Crystal record: CrMn6SbO12 (C2/m)

The starting structure is that of BiMn7O12 (C2/m), with the Mn on one of its sites replaced by Cr, and Bi replaced by Sb.

Method
VASP relaxed the atoms and the lattice in PBE+U, with PBE PAW potentials (O, Cr_pv, Mn_pv, Sb), a 520 eV cutoff, Gaussian smearing of 0.05 eV, U = 3.7 eV on Cr d, U = 3.9 eV on Mn d and 4×4×4 k-points along the computed cell's own vectors. r2SCAN was run once at that geometry, with no U, from the same starting spins. Its potential for Cr has the 3p shell in the core. The spins are collinear and spin–orbit coupling is left out, so no moment has an orbital part. An atom's moment is the part within a sphere round it, so the atoms' moments needn't add up to the cell's. In a test, such moments on V to Ni lay typically 0.2 to 0.4 μB from measured ordered moments. In a test, a search of spin orders like the one below ended with antiparallel spins for three in four known antiferromagnets, and with parallel ones for seven in eight ferromagnets.

Computing times, on virtual CPUs of a shared server
Method | k-points | Work | Runs | Total CPU time
PBE+U (VASP) | 4×4×4 | 1 cell of 20 atoms, relaxed | 10 | 5.4 h
r2SCAN (VASP) | 4×4×4 | 1 cell of 20 atoms, fixed geometry | 1 | 69 min
A total includes any relaxation, mostly from another method's geometry, and further runs for band edges, spin states, other properties or references, whose cells and meshes can differ.

A machine-learned potential finds that the relaxed structure, once disturbed, distorts and gains about 33 meV per atom or more. In a metal, r2SCAN tends to overstate moments. The PBE+U formation energy is against the pure elements, each relaxed by the same method but with no U on Cr or Mn. It includes the fitted corrections of Wang et al. (2021) that the Materials Project uses: −0.687 eV for each O, −1.999 eV for each Cr and −1.668 eV for each Mn. In a test on known compounds, such values lay typically 0.05 eV per atom from measured enthalpies, and over 0.18 in one case of ten. It doesn't show whether the crystal is stable against other compounds.

Results
Property | Method and value
Net spin moment of the 20-atom cell | PBE+U gives 27.00 μB, r2SCAN gives 26.99 μB
Formation energy | PBE+U gives −1.908 eV/atom
Volume | PBE+U gives 10.85 Å³ per atom

In PBE+U the state given has parallel spins, and no gap or one of under 0.1 eV. Its spins started with sizes of 4 μB on Cr and 5 μB on Mn. The crystal was first relaxed from a start with parallel spins, and two other patterns of signs were then tried at that geometry. The first state is the one given. The nearest other had antiparallel spins that don't cancel, with a net moment of 5.00 μB for this cell, and lay 37 meV per atom of Cr or Mn above it. An order that wasn't tried may lie lower. The relaxation kept the symmetry of the atoms and their starting spins. Any distortions of under 0.02 Å were then averaged out.

Structure
The crystal is monoclinic, C2/m (No. 12), with a = 10.363 Å, b = 7.924 Å, c = 7.230 Å, β = 133.0°. These and the sites are of the conventional cell, and the computed one has 20 atoms.

Element | Site | Position | Spin moment in PBE+U (μB) | Spin moment in r2SCAN (μB)
O | 8j | 0.0134, 0.1646, 0.7148 | −0.07 | 0.00
O | 4i | 0.2802, 0, 0.4212 | −0.05 | 0.00
O | 4i | 0.3737, 0, 0.1467 | −0.06 | −0.01
O | 8j | 0.1791, 0.3130, 0.1904 | −0.06 | 0.01
Cr | 2b | 0, 1/2, 0 | 3.05 | 3.00
Mn | 2d | 0, 1/2, 1/2 | 3.91 | 3.78
Mn | 2c | 0, 0, 1/2 | 4.01 | 3.89
Mn | 4f | 1/4, 1/4, 1/2 | 3.93 | 3.80
Mn | 4e | 1/4, 1/4, 0 | 3.96 | 3.83
Sb | 2a | 0, 0, 0 | 0.05 | 0.06